Crystal record: MoV2C2 (R-3m)

This crystal was modelled from TiV2C2 (R-3m) by replacing Ti by Mo.

The geometry is from r2SCAN (our DFT code, 500 eV cutoff) under symmetry constraints. Values from PBEsol (our DFT code) follow a separate relaxation.

Computing times, on virtual CPUs of a shared AMD EPYC server
Method | k-points | One run
r2SCAN (our DFT code) | 15×15×15 | 64 s on 1 CPU
PBEsol (our DFT code) | 15×15×15 | 45 s on 1 CPU
TPSS (VASP) | 15×15×15 | not given
HSE06 (our DFT code) | 12×12×12 | 36 s on 8 CPUs
One run is the wall time to compute the 5-atom cell from scratch, at fixed geometry with those k-points, plus any analysis of its bands, orbitals and charges, which differs between methods.

The formation energy's elemental references include diamond-cubic C. The plasma energy is the unscreened one, from the bands' slopes on the Fermi surface, which was sampled on a fine grid of its own, and not on the k-mesh. It is not the plasmon's energy, which is shifted by transitions between bands. Among metals that have been measured, Drude fits to optical data mostly come within 10% of such values for simple and noble metals. They are up to about 40% lower for transition metals and their compounds, and lower still for strongly correlated ones. The mean over directions is a root mean square. The resistivity is only the part that phonons cause in a perfect, ordered crystal, by the Boltzmann equation with harmonic phonons and no thermal expansion. In tests, half of 74 compounds measured 1.1 to 2 times r2SCAN's value, or 1.2 to 2.1 times PBEsol's, in part from their defects. A quarter measured more, carbides often several times as much, and a few about a third less than was computed. With a mean free path under about 3 nm a real metal's resistivity begins to saturate. That is left out, and may be why PBEsol puts titanium's and vanadium's about 25% high. The mean over directions is the inverse of the mean conductivity, and is near a polycrystal's value.

The crystal is trigonal (R-3m). Its primitive cell in fractional coordinates:
a, b, c = 2.987, 2.987, 7.149 Å; α, β, γ = 102.06°, 90°, 60°
C 0.3982 0.2035 0.8053
C 0.6018 0.7965 0.1947
Mo 0 0 0
V 0.2203 0.5594 0.339
V 0.7797 0.4406 0.661

Method | Formation energy (eV/atom) | Volume per atom (Å³) | Resistivity from phonons at 300 K (mean over directions), in μΩ cm | Drude plasma energy (mean over directions), in eV
r2SCAN | −0.372 | 10.72 | n/a | 5.58
PBEsol | −0.343 | 10.50 | 30.9 | 5.51

It has no band gap in r2SCAN, and the states at the Fermi level are mainly V d and Mo d. It has none in HSE06 either.

At 0 K, PBEsol finds no imaginary vibration in a supercell of 625 atoms.